Relaxed structures: SrHOCl

Films of SrHOCl with (11-20) faces were cut to different thicknesses. Each has the bulk's composition, and bare surfaces. The in-plane lattice was held at the bulk's, and all atoms relaxed.

The (11-20) surface of SrHOCl (P63mc), 4.1 Å film, relaxed in HSE06:
16
Lattice="10.0191 0 0 0 7.2019 0 0 0 15.055" pbc="T T F"
H 1.533 3.439 5.937
H 6.542 3.763 5.937
Cl 3.155 0.892 6.357
O 0.695 3.378 6.397
O 5.705 3.824 6.397
Cl 8.165 6.309 6.357
Sr 0.053 1.192 6.942
Sr 5.062 6.01 6.942
Sr 5.062 2.409 8.113
Sr 0.053 4.793 8.113
O 5.705 0.223 8.658
Cl 8.165 2.709 8.698
Cl 3.155 4.493 8.698
O 0.695 6.979 8.658
H 6.542 0.162 9.118
H 1.533 7.04 9.118

The (11-20) surface of SrHOCl (P63mc), 4.1 Å film, relaxed in PBEsol:
16
Lattice="9.8468 0 0 0 7.1186 0 0 0 15.055" pbc="T T F"
H 1.59 3.353 6.082
H 6.513 3.765 6.082
Cl 3.052 0.948 6.394
O 0.685 3.34 6.434
O 5.608 3.778 6.434
Cl 7.975 6.171 6.394
Sr 0.017 1.154 6.904
Sr 4.94 5.964 6.904
Sr 4.94 2.405 8.151
Sr 0.017 4.714 8.151
O 5.608 0.219 8.621
O 0.685 6.899 8.621
Cl 7.975 2.611 8.661
Cl 3.052 4.507 8.661
H 6.513 0.206 8.973
H 1.59 6.913 8.973

The (11-20) surface of SrHOCl (P63mc), 4.1 Å film, relaxed in r2SCAN:
16
Lattice="9.9436 0 0 0 7.192 0 0 0 15.055" pbc="T T F"
H 1.558 3.458 6.005
H 6.53 3.734 6.005
Cl 3.1 0.919 6.387
O 0.689 3.403 6.409
O 5.661 3.789 6.409
Cl 8.072 6.273 6.387
Sr 0.048 1.194 6.897
Sr 5.02 5.998 6.897
Sr 5.02 2.402 8.158
Sr 0.048 4.79 8.158
O 5.661 0.193 8.646
O 0.689 6.999 8.646
Cl 8.072 2.677 8.668
Cl 3.1 4.515 8.668
H 6.53 0.138 9.05
H 1.558 7.054 9.05

The (11-20) surface of SrHOCl (P63mc), 6.2 Å film, relaxed in HSE06:
24
Lattice="10.0191 0 0 0 7.2019 0 0 0 17.1101" pbc="T T F"
Cl 3.141 0.833 6.114
Cl 8.15 6.369 6.114
H 6.469 3.432 6.396
H 1.459 3.77 6.396
Sr 0.243 1.144 6.589
Sr 5.252 6.058 6.589
O 0.633 3.437 6.748
O 5.643 3.764 6.748
O 5.737 0.159 8.555
H 6.67 0.408 8.555
Cl 8.251 2.156 8.555
Sr 4.738 2.478 8.555
Sr 9.747 4.724 8.555
Cl 3.241 5.046 8.555
H 1.661 6.794 8.555
O 0.728 7.043 8.555
O 0.633 3.437 10.362
O 5.643 3.764 10.362
Sr 0.243 1.144 10.521
Sr 5.252 6.058 10.521
H 6.469 3.432 10.714
H 1.459 3.77 10.714
Cl 3.141 0.833 10.996
Cl 8.15 6.369 10.996

The (11-20) surface of SrHOCl (P63mc), 6.2 Å film, relaxed in PBEsol:
24
Lattice="9.8468 0 0 0 7.1186 0 0 0 17.1101" pbc="T T F"
Cl 3.085 0.849 6.174
Cl 8.008 6.27 6.174
H 6.411 3.371 6.502
H 1.487 3.747 6.502
Sr 0.23 1.142 6.609
Sr 5.154 5.977 6.609
O 0.617 3.42 6.782
O 5.54 3.699 6.782
O 5.638 0.145 8.555
H 6.581 0.426 8.555
Cl 8.072 2.119 8.555
Sr 4.593 2.42 8.555
Sr 9.516 4.699 8.555
Cl 3.149 4.999 8.555
H 1.657 6.693 8.555
O 0.715 6.974 8.555
O 0.617 3.42 10.328
O 5.54 3.699 10.328
Sr 0.23 1.142 10.501
Sr 5.154 5.977 10.501
H 6.411 3.371 10.608
H 1.487 3.747 10.608
Cl 3.085 0.849 10.936
Cl 8.008 6.27 10.936

The (11-20) surface of SrHOCl (P63mc), 6.2 Å film, relaxed in r2SCAN:
24
Lattice="9.9436 0 0 0 7.192 0 0 0 17.1101" pbc="T T F"
Cl 3.111 0.858 6.178
Cl 8.083 6.334 6.178
H 6.466 3.413 6.454
H 1.494 3.779 6.454
Sr 0.214 1.179 6.588
Sr 5.186 6.013 6.588
O 0.634 3.469 6.746
O 5.606 3.723 6.746
O 5.692 0.108 8.555
H 6.631 0.341 8.555
Cl 8.149 2.189 8.555
Sr 4.694 2.427 8.555
Sr 9.666 4.765 8.555
Cl 3.177 5.003 8.555
H 1.66 6.851 8.555
O 0.72 7.084 8.555
O 0.634 3.469 10.364
O 5.606 3.723 10.364
Sr 0.214 1.179 10.523
Sr 5.186 6.013 10.523
H 6.466 3.413 10.656
H 1.494 3.779 10.656
Cl 3.111 0.858 10.932
Cl 8.083 6.334 10.932

The (11-20) surface of SrHOCl (P63mc), 8.2 Å film, relaxed in HSE06:
32
Lattice="10.0191 0 0 0 7.2019 0 0 0 19.1651" pbc="T T F"
Cl 3.169 0.852 6.216
Cl 8.179 6.35 6.216
H 6.535 3.519 6.296
H 1.526 3.683 6.296
O 0.667 3.428 6.635
O 5.677 3.774 6.635
Sr 0.237 1.149 6.679
Sr 5.247 6.053 6.679
Sr 4.874 2.429 8.427
Sr 9.883 4.772 8.427
Cl 8.151 2.293 8.498
Cl 3.142 4.909 8.498
O 5.668 0.061 8.704
O 0.658 7.141 8.704
H 6.619 0.167 8.809
H 1.61 7.035 8.809
H 1.61 3.434 10.357
H 6.619 3.767 10.357
O 0.658 3.54 10.461
O 5.668 3.662 10.461
Sr 9.883 1.172 10.738
Cl 3.142 1.308 10.668
Cl 8.151 5.894 10.668
Sr 4.874 6.03 10.738
O 5.677 0.173 12.53
Sr 5.247 2.452 12.486
Sr 0.237 4.75 12.486
O 0.667 7.029 12.53
H 1.526 0.082 12.869
Cl 8.179 2.749 12.949
Cl 3.169 4.453 12.949
H 6.535 7.12 12.869

The (11-20) surface of SrHOCl (P63mc), 8.2 Å film, relaxed in PBEsol:
32
Lattice="9.8468 0 0 0 7.1186 0 0 0 19.1651" pbc="T T F"
Cl 3.095 0.874 6.287
Cl 8.018 6.245 6.287
H 6.487 3.496 6.392
H 1.563 3.623 6.392
Sr 0.21 1.134 6.703
O 0.658 3.396 6.662
O 5.582 3.723 6.662
Sr 5.133 5.984 6.703
Sr 4.776 2.393 8.442
Sr 9.7 4.725 8.442
Cl 7.975 2.263 8.498
Cl 3.052 4.856 8.498
O 5.567 0.051 8.715
O 0.644 7.068 8.715
H 6.534 0.165 8.815
H 1.611 6.954 8.815
H 1.611 3.395 10.35
H 6.534 3.724 10.35
O 0.644 3.508 10.45
O 5.567 3.61 10.45
Sr 9.7 1.166 10.723
Cl 3.052 1.296 10.668
Cl 7.975 5.822 10.668
Sr 4.776 5.953 10.723
O 5.582 0.163 12.503
Sr 5.133 2.425 12.462
Sr 0.21 4.694 12.462
O 0.658 6.955 12.503
H 1.563 0.063 12.773
H 6.487 7.055 12.773
Cl 8.018 2.686 12.878
Cl 3.095 4.433 12.878

The (11-20) surface of SrHOCl (P63mc), 8.2 Å film, relaxed in r2SCAN:
32
Lattice="9.9436 0 0 0 7.192 0 0 0 19.1651" pbc="T T F"
Cl 3.129 0.874 6.264
H 6.515 3.515 6.311
H 1.543 3.677 6.311
Cl 8.101 6.318 6.264
O 0.664 3.445 6.62
O 5.636 3.747 6.62
Sr 0.209 1.165 6.675
Sr 5.181 6.027 6.675
Sr 4.846 2.405 8.428
Sr 9.818 4.787 8.428
Cl 8.071 2.309 8.501
Cl 3.099 4.883 8.501
O 5.63 0.036 8.701
O 0.658 7.156 8.701
H 6.586 0.128 8.801
H 1.614 7.064 8.801
H 1.614 3.468 10.364
H 6.586 3.724 10.364
O 0.658 3.56 10.464
O 5.63 3.632 10.464
Sr 9.818 1.191 10.737
Cl 3.099 1.287 10.664
Cl 8.071 5.905 10.664
Sr 4.846 6.001 10.737
O 5.636 0.151 12.546
Sr 5.181 2.431 12.49
Sr 0.209 4.761 12.49
O 0.664 7.041 12.546
H 1.543 0.081 12.854
Cl 8.101 2.722 12.902
Cl 3.129 4.47 12.902
H 6.515 7.111 12.854

The (11-20) surface of SrHOCl (P63mc), 10.3 Å film, relaxed in HSE06:
40
Lattice="10.0191 0 0 0 7.2019 0 0 0 21.2201" pbc="T T F"
Cl 3.16 0.853 6.144
Cl 8.17 6.349 6.144
H 6.582 3.534 6.418
H 1.573 3.668 6.418
Sr 0.237 1.139 6.595
Sr 5.246 6.063 6.595
O 0.696 3.411 6.708
O 5.706 3.791 6.708
Cl 8.181 2.279 8.484
Sr 4.868 2.442 8.486
Sr 9.877 4.76 8.486
Cl 3.171 4.923 8.484
O 5.69 0.088 8.6
O 0.68 7.114 8.6
H 6.642 0.213 8.674
H 1.632 6.989 8.674
Cl 3.069 1.208 10.61
Sr 10.011 1.2 10.61
H 6.544 3.532 10.61
O 0.573 3.637 10.61
O 5.582 3.565 10.61
H 1.534 3.67 10.61
Sr 5.002 6.002 10.61
Cl 8.078 5.994 10.61
H 6.642 0.213 12.546
H 1.632 6.989 12.546
O 5.69 0.088 12.62
O 0.68 7.114 12.62
Cl 8.181 2.279 12.736
Sr 4.868 2.442 12.735
Sr 9.877 4.76 12.735
Cl 3.171 4.923 12.736
O 0.696 3.411 14.512
O 5.706 3.791 14.512
Sr 0.237 1.139 14.625
Sr 5.246 6.063 14.625
H 6.582 3.534 14.802
H 1.573 3.668 14.802
Cl 3.16 0.853 15.077
Cl 8.17 6.349 15.077

The (11-20) surface of SrHOCl (P63mc), 10.3 Å film, relaxed in PBEsol:
40
Lattice="9.8468 0 0 0 7.1186 0 0 0 21.2201" pbc="T T F"
Cl 3.096 0.886 6.242
Cl 8.019 6.232 6.242
H 6.526 3.507 6.525
H 1.603 3.612 6.525
Sr 0.21 1.127 6.634
Sr 5.134 5.991 6.634
O 0.685 3.381 6.747
O 5.609 3.738 6.747
Cl 8.002 2.25 8.501
Sr 4.766 2.399 8.508
Sr 9.689 4.719 8.508
Cl 3.079 4.869 8.501
O 5.593 0.074 8.622
O 0.67 7.045 8.622
H 6.561 0.205 8.695
H 1.638 6.914 8.695
Cl 2.994 1.177 10.61
Sr 9.83 1.196 10.61
O 5.481 3.512 10.61
H 6.457 3.479 10.61
O 0.557 3.607 10.61
H 1.534 3.64 10.61
Sr 4.906 5.923 10.61
Cl 7.917 5.941 10.61
H 6.561 0.205 12.525
H 1.638 6.914 12.525
O 5.593 0.074 12.598
O 0.67 7.045 12.598
Cl 8.002 2.25 12.719
Sr 4.766 2.399 12.712
Sr 9.689 4.719 12.712
Cl 3.079 4.869 12.719
O 0.685 3.381 14.473
O 5.609 3.738 14.473
Sr 0.21 1.127 14.586
Sr 5.134 5.991 14.586
H 6.526 3.507 14.696
H 1.603 3.612 14.696
Cl 3.096 0.886 14.978
Cl 8.019 6.232 14.978

The (11-20) surface of SrHOCl (P63mc), 10.3 Å film, relaxed in r2SCAN:
40
Lattice="9.9436 0 0 0 7.192 0 0 0 21.2201" pbc="T T F"
Cl 3.125 0.891 6.213
Cl 8.097 6.301 6.213
H 6.553 3.534 6.422
H 1.581 3.658 6.422
Sr 0.202 1.156 6.595
Sr 5.174 6.036 6.595
O 0.686 3.429 6.686
O 5.658 3.763 6.686
Cl 8.093 2.3 8.491
Sr 4.847 2.416 8.487
Sr 9.819 4.776 8.487
Cl 3.121 4.893 8.491
O 5.652 0.057 8.599
O 0.68 7.135 8.599
H 6.61 0.162 8.667
H 1.638 7.03 8.667
Cl 3.045 1.191 10.61
Sr 9.931 1.218 10.61
O 5.553 3.547 10.61
H 6.518 3.518 10.61
O 0.581 3.645 10.61
H 1.546 3.675 10.61
Sr 4.96 5.974 10.61
Cl 8.017 6.001 10.61
O 5.652 0.057 12.621
H 6.61 0.162 12.553
H 1.638 7.03 12.553
O 0.68 7.135 12.621
Cl 8.093 2.3 12.73
Sr 4.847 2.416 12.734
Sr 9.819 4.776 12.734
Cl 3.121 4.893 12.73
O 0.686 3.429 14.534
O 5.658 3.763 14.534
Sr 0.202 1.156 14.625
Sr 5.174 6.036 14.625
H 6.553 3.534 14.798
H 1.581 3.658 14.798
Cl 3.125 0.891 15.007
Cl 8.097 6.301 15.007
